TaZr2W4Al (P4/mmm)

This crystal was derived from TaNb2W4Al (P4/mmm; itself made from TaW3 by substitution) by replacing Nb by Zr.

r2SCAN: meta-GGA DFT (VASP), gave the structure
PBE: plane-wave DFT (VASP), relaxed for itself
MACE-MPA-0: machine-learned potential, relaxed for itself
PBEsol: plane-wave DFT (GPAW), at the r2SCAN geometry

Computing times, on virtual CPUs of a shared server
Method | k-points | One run
r2SCAN (VASP) | 9×9×6 | not given
r2SCAN (GPAW) | 9×9×6 | 2.8 min on 8 CPUs
PBE (VASP) | 9×9×6 | not given
PBEsol (GPAW) | 9×9×6 | 3.9 min on 2 CPUs
SCAN (VASP) | 9×9×6 | not given
MACE-MPA-0 | n/a | under 1 s on 1 CPU
One run is the wall time to compute the 8-atom cell from scratch, at fixed geometry with those k-points, plus any analysis of its bands, orbitals and charges, which differs between methods.

The density of states is a broadened average over interpolated bands, and can be 20% or more from the value at the Fermi level itself.

The crystal is tetragonal (P4/mmm). Its primitive cell in extended XYZ format, in Å:
8
Lattice="0 -3.2849 3.2849 0 3.2849 3.2849 -6.4663 0 0" pbc="T T T"
Al 0 0 0
Zr -3.233 0 0
Zr 0 0 3.285
Ta -3.233 0 3.285
W -1.689 -1.642 1.642
W -4.778 -1.642 1.642
W -4.778 1.642 1.642
W -1.689 1.642 1.642

Property | r2SCAN | PBE | MACE-MPA-0 | PBEsol
Formation energy (eV/atom) | 0.209 | 0.186 | 0.191 | n/a
Volume per atom (Å³) | 17.44 | 17.64 | 17.59 | n/a
Bulk modulus (GPa) | n/a | n/a | 185 | n/a
Density of states at E_F (states/eV per atom) | 0.95 | 1.05 | n/a | 1.03

It has no band gap in r2SCAN, and the states at the Fermi level are mainly W d.

At 0 K, MACE-MPA-0 finds a vibration that is very soft or unstable. In r2SCAN it is unstable against its elements.